Relaxed structures: WCrS2Se2

In WCrS2Se2, one S atom in 8 (next to 3 Cr) was replaced by N or As. All runs used one cell of 24 atoms, in which the atoms and the lattice relaxed.

WCrS2Se2 (P3m1), relaxed in rev-vdW-DF2 (VASP):
{"group": "P3m1", "cell": {"a": 3.181, "c": 12.582}, "sites": [["Cr", "1b", "1/3", "2/3", 0.7608], ["S", "1b", "1/3", "2/3", 0.1151], ["S", "1c", "2/3", "1/3", 0.8728], ["Se", "1b", "1/3", "2/3", 0.3779], ["Se", "1c", "2/3", "1/3", 0.634], ["W", "1c", "2/3", "1/3", 0.2394]]}

N substituting for S (next to 3 Cr) in WCrS2Se2 (P3m1), 1 in 8, spin-polarized, relaxed in rev-vdW-DF2 (VASP):
{"group": "P3m1", "cell": {"a": 6.333, "c": 12.53}, "sites": [["Cr", "1b", "1/3", "2/3", 0.2311], ["Cr", "3d", 0.3082, 0.1541, 0.2334], ["N", "1a", 0, 0, 0.1683], ["S", "1b", "1/3", "2/3", 0.8869], ["S", "3d", 0.3325, 0.1662, 0.8867], ["S", "3d", 0.5014, 0.0029, 0.122], ["Se", "1a", 0, 0, 0.3771], ["Se", "1b", "1/3", "2/3", 0.622], ["Se", "3d", 0.3343, 0.1671, 0.6221], ["Se", "3d", 0.5006, 0.0013, 0.3584], ["W", "1a", 0, 0, 0.7611], ["W", "3d", 0.0001, 0.5, 0.7619]]}

As substituting for S (next to 3 Cr) in WCrS2Se2 (P3m1), 1 in 8, relaxed in rev-vdW-DF2 (VASP):
{"group": "P3m1", "cell": {"a": 6.394, "c": 12.442}, "sites": [["As", "1a", 0, 0, 0.1133], ["Cr", "1b", "1/3", "2/3", 0.2366], ["Cr", "3d", 0.3408, 0.1704, 0.2382], ["S", "1b", "1/3", "2/3", 0.8879], ["S", "3d", 0.3322, 0.1661, 0.8877], ["S", "3d", 0.5001, 0.0003, 0.1264], ["Se", "1a", 0, 0, 0.3604], ["Se", "1b", "1/3", "2/3", 0.6234], ["Se", "3d", 0.002, 0.501, 0.367], ["Se", "3d", 0.3335, 0.1668, 0.6229], ["W", "1a", 0, 0, 0.7625], ["W", "3d", 0.5, 0.0001, 0.7631]]}
